Relaxed structures: Pt2S2SeTe

A uniaxial stress strained Pt2S2SeTe along [010]. Positive strain is tensile. Indices refer to the conventional cell of the ordered crystal (C2/m). The atoms and the rest of the lattice relaxed, so that the only stress is the imposed one.

Pt2S2SeTe (C2/m), -1% uniaxial strain along [010], relaxed in r2SCAN+D3(BJ) (VASP):
{"group": "C2/m", "cell": {"a": 12.661, "b": 3.658, "c": 12.775, "beta": 117.37}, "sites": [["Pt", "2b", 0, 0.5, 0], ["Pt", "2d", 0, 0.5, 0.5], ["Pt", "4i", 0.0002, 0, 0.7445], ["S", "4i", 0.0974, 0, 0.1337], ["S", "4i", 0.102, 0, 0.6282], ["Se", "4i", 0.1266, 0.5, 0.3944], ["Te", "4i", 0.1373, 0.5, 0.8908]]}

Pt2S2SeTe (C2/m), -0.5% uniaxial strain along [010], relaxed in r2SCAN+D3(BJ) (VASP):
{"group": "C2/m", "cell": {"a": 12.626, "b": 3.677, "c": 12.762, "beta": 117.78}, "sites": [["Pt", "2b", 0, 0.5, 0], ["Pt", "2d", 0, 0.5, 0.5], ["Pt", "4i", 0.0001, 0, 0.7444], ["S", "4i", 0.0978, 0, 0.1341], ["S", "4i", 0.1023, 0, 0.6287], ["Se", "4i", 0.1271, 0.5, 0.395], ["Te", "4i", 0.1377, 0.5, 0.8913]]}

Pt2S2SeTe (C2/m), +0.5% uniaxial strain along [010], relaxed in r2SCAN+D3(BJ) (VASP):
{"group": "C2/m", "cell": {"a": 12.536, "b": 3.714, "c": 12.739, "beta": 118.7}, "sites": [["Pt", "2b", 0, 0.5, 0], ["Pt", "2d", 0, 0.5, 0.5], ["Pt", "4i", 0.0002, 0, 0.2558], ["S", "4i", 0.0989, 0, 0.1352], ["S", "4i", 0.1032, 0, 0.6298], ["Se", "4i", 0.1286, 0.5, 0.3967], ["Te", "4i", 0.1386, 0.5, 0.8925]]}

Pt2S2SeTe (C2/m), +1% uniaxial strain along [010], relaxed in r2SCAN+D3(BJ) (VASP):
{"group": "C2/m", "cell": {"a": 12.488, "b": 3.732, "c": 12.727, "beta": 119.16}, "sites": [["Pt", "2b", 0, 0.5, 0], ["Pt", "2d", 0, 0.5, 0.5], ["Pt", "4i", 0.0005, 0, 0.2559], ["S", "4i", 0.0995, 0, 0.1358], ["S", "4i", 0.1037, 0, 0.6304], ["Se", "4i", 0.1295, 0.5, 0.3975], ["Te", "4i", 0.1391, 0.5, 0.893]]}

Pt2S2SeTe (C2/m), +1% uniaxial strain along [010], other dimensions held, relaxed in r2SCAN+D3(BJ) (VASP):
{"group": "C2/m", "cell": {"a": 12.59, "b": 3.732, "c": 12.75, "beta": 118.21}, "sites": [["Pt", "2b", 0, 0.5, 0], ["Pt", "2d", 0, 0.5, 0.5], ["Pt", "4i", 0.0005, 0, 0.7447], ["S", "4i", 0.0973, 0, 0.1339], ["S", "4i", 0.1021, 0, 0.6284], ["Se", "4i", 0.1265, 0.5, 0.3945], ["Te", "4i", 0.1377, 0.5, 0.8913]]}
